Crystal record: Y4CrCo2Ga16 (P4/mmm)

The starting structure is that of Tb4Co3Ga16 (P4/mmm), with the Co on one of its sites replaced by Cr, and Tb replaced by Y.

VASP relaxed the atoms and the lattice in PBE, with PBE PAW potentials (Cr_pv, Co, Ga_d, Y_sv), a 520 eV cutoff, Gaussian smearing of 0.1 eV and 5×5×3 k-points along the computed cell's own vectors. The spins are collinear and spin–orbit coupling is left out, so no moment has an orbital part. An atom's moment is the part within a sphere round it, so the atoms' moments needn't add up to the cell's. In a test, such moments on V to Ni lay typically 0.2 to 0.4 μB from measured ordered moments.

Computing times, on virtual CPUs of a shared Intel Xeon server
Method | k-points | Work | Runs | Total CPU time
PBE (VASP) | 5×5×3 | 1 cell of 23 atoms, relaxed | 2 | 2.8 h
A total includes any relaxation, mostly from another method's geometry, and further runs for band edges, spin states, other properties or references, whose cells and meshes can differ.

The PBE formation energy is against the pure elements, each relaxed by the same method, and has no fitted corrections. In a test on known compounds, such values lay typically 0.05 eV per atom from measured enthalpies, and over 0.18 in one case of ten. It doesn't show whether the crystal is stable against other compounds.

Property | Method and value
Net spin moment of the 23-atom cell | PBE gives 1.41 μB
Formation energy | PBE gives −0.470 eV/atom
Volume | PBE gives 17.85 Å³ per atom

In PBE the state given has parallel spins, and no gap or one of under 0.1 eV. Its spins started with sizes of 3 μB on Cr and 2.5 μB on Co. The crystal was relaxed from a start with parallel spins. No other order was tried, so the true one is left open. The relaxation kept the symmetry of the atoms and their starting spins. Any distortions of under 0.02 Å were then averaged out.

The crystal is tetragonal (P4/mmm). Its 23-atom cell in JSON:
{"lattice_angstrom": [[6.0665, 0.0, 0.0], [0.0, 6.0665, 0.0], [0.0, 0.0, 11.1549]], "species": ["Cr", "Co", "Co", "Ga", "Ga", "Ga", "Ga", "Ga", "Ga", "Ga", "Ga", "Ga", "Ga", "Ga", "Ga", "Ga", "Ga", "Ga", "Ga", "Y", "Y", "Y", "Y"], "fractional": [[0.0, 0.0, 0.0], [0.5, 0.0, 0.5], [0.0, 0.5, 0.5], [0.2485, 0.2485, 0.6149], [0.7515, 0.7515, 0.6149], [0.7515, 0.2485, 0.6149], [0.2485, 0.7515, 0.6149], [0.7515, 0.7515, 0.3851], [0.2485, 0.2485, 0.3851], [0.2485, 0.7515, 0.3851], [0.7515, 0.2485, 0.3851], [0.2842, 0.2842, 0.0], [0.7158, 0.7158, 0.0], [0.7158, 0.2842, 0.0], [0.2842, 0.7158, 0.0], [0.5, 0.5, 0.8004], [0.5, 0.5, 0.1996], [0.0, 0.0, 0.7788], [0.0, 0.0, 0.2212], [0.5, 0.0, 0.8079], [0.0, 0.5, 0.8079], [0.5, 0.0, 0.1921], [0.0, 0.5, 0.1921]]}

Spin moments in μB, in the same order of atoms:
PBE: 1.50 −0.02 −0.02 0.01 0.01 0.01 0.01 0.01 0.01 0.01 0.01 −0.02 −0.02 −0.02 −0.02 0.00 0.00 −0.01 −0.01 −0.02 −0.02 −0.02 −0.02